Relaxed structures: In2Ga2AlAs5

One point defect at a time was put into In2Ga2AlAs5: In-on-Ga antisite (site 2 of 2); Al-on-In antisite (site 2 of 2); As interstitial. The perfect cell has 30 atoms. Its lattice was held, and the atoms relaxed.

In2Ga2AlAs5 (Cm), relaxed in PBE (VASP):
{"group": "Cm", "cell": {"a": 7.251, "b": 4.186, "c": 17.309, "beta": 98.03}, "sites": [["Al", "2a", 0.4014, 0, 0.2046], ["As", "2a", 0.0519, 0.5, 0.6557], ["As", "2a", 0.1471, 0, 0.441], ["As", "2a", 0.2495, 0.5, 0.249], ["As", "2a", 0.3536, 0, 0.0605], ["As", "2a", 0.4487, 0.5, 0.8459], ["Ga", "2a", 0.1002, 0.5, 0.8005], ["Ga", "2a", 0.2983, 0.5, 0.3949], ["In", "2a", 0.0006, 0, 0.0015], ["In", "2a", 0.1988, 0, 0.5964]]}

A neutral In-on-Ga antisite (site 2 of 2) in In2Ga2AlAs5 (Cm), 30-atom cell, relaxed in PBE (VASP):
30
Lattice="6.2797 -3.6256 0 -6.2797 -3.6256 0 2.0932 -1.2085 -17.1393" pbc="T T T"
As -4.187 -4.831 -14.49
As 0.002 -4.836 -14.508
As 4.183 -4.836 -14.49
Ga -2.088 -6.039 -13.738
Ga 2.087 -6.039 -13.729
Ga 0 -2.423 -13.738
As -2.076 -6.034 -11.262
As 2.078 -6.034 -11.255
As 0.001 -2.436 -11.262
In 6.279 -3.651 -10.258
In -2.112 -3.615 -10.259
In 2.115 -3.612 -10.258
As 6.278 -3.749 -7.606
As -2.202 -3.563 -7.607
As 2.2 -3.563 -7.606
In -0.001 -4.833 -6.779
Ga 4.186 -4.834 -6.764
Ga 2.093 -1.208 -6.764
As -4.185 -4.834 -4.262
As 4.187 -4.836 -4.262
As 0 -4.834 -4.132
Al 2.105 -6.049 -3.473
Al 0.002 -2.403 -3.473
Al 4.175 -2.425 -3.473
As 2.101 -6.047 -1.013
As 0.002 -2.403 -1.013
As 4.176 -2.426 -1.013
In 0 -7.242 -0.009
In -2.086 -3.629 -0.022
In 2.085 -3.63 -0.009

A neutral Al-on-In antisite (site 2 of 2) in In2Ga2AlAs5 (Cm), 30-atom cell, relaxed in PBE (VASP):
30
Lattice="6.2797 -3.6256 0 -6.2797 -3.6256 0 2.0932 -1.2085 -17.1393" pbc="T T T"
As 0.014 -4.842 -14.47
As 4.186 -4.817 -14.464
As 2.078 -1.216 -14.464
Ga 2.113 -6.054 -13.667
Ga -2.093 -6.017 -13.667
Ga -0.022 -2.43 -13.667
As 2.199 -6.104 -11.169
As -2.092 -5.921 -11.169
As -0.105 -2.479 -11.169
Al -2.093 -3.626 -10.245
In 2.094 -3.626 -10.235
In 6.28 -3.626 -10.235
As -2.093 -3.626 -7.711
As 2.092 -3.624 -7.571
As 6.278 -3.626 -7.571
Ga 4.185 -4.853 -6.815
Ga -4.171 -4.823 -6.815
Ga -0.015 -4.825 -6.815
As -4.177 -4.828 -4.3
As -0.006 -4.83 -4.3
As 4.186 -4.845 -4.3
Al 2.09 -6.041 -3.517
Al 0.004 -2.415 -3.528
Al 4.187 -2.422 -3.528
As 2.089 -6.04 -1.029
As 0.003 -2.415 -1.045
As 4.186 -2.42 -1.045
In -2.088 -3.628 -0.011
In 2.093 -3.618 -0.001
In -0.006 -0.003 -0.001

A neutral As interstitial in In2Ga2AlAs5 (Cm), 30-atom cell, relaxed in PBE (VASP):
31
Lattice="6.2797 -3.6256 0 -6.2797 -3.6256 0 2.0932 -1.2085 -17.1393" pbc="T T T"
In -0.017 -4.693 -17.045
As -3.924 -4.479 -14.9
As 4.015 -4.602 -14.677
As -0.095 -5.125 -14.372
Ga 6.349 -5.008 -14.244
Ga 2.173 -5.981 -13.712
Ga 3.889 -2.36 -13.683
As 0.85 -3.254 -13.005
As 2.055 -6.199 -11.239
As 4.038 -2.622 -11.218
As -0.117 -2.74 -10.827
In 6.212 -3.769 -10.292
In -2.313 -3.914 -10.069
In 2.083 -3.876 -9.98
As 6.269 -3.671 -7.599
As -2.132 -3.683 -7.45
As 2.103 -3.688 -7.384
Ga -0.022 -4.902 -6.765
Ga 4.219 -4.864 -6.757
Ga 2.047 -1.236 -6.738
As -0.006 -4.83 -4.274
As 4.211 -4.79 -4.286
As 2.052 -1.187 -4.255
Al 2.128 -6.002 -3.6
Al -2.115 -5.986 -3.549
Al -0.033 -2.412 -3.546
As 2.207 -5.899 -1.153
As -2.12 -5.851 -1.085
As -0.074 -2.333 -1.092
In 0.052 -7.085 -0.391
In 2.064 -3.481 -0.191
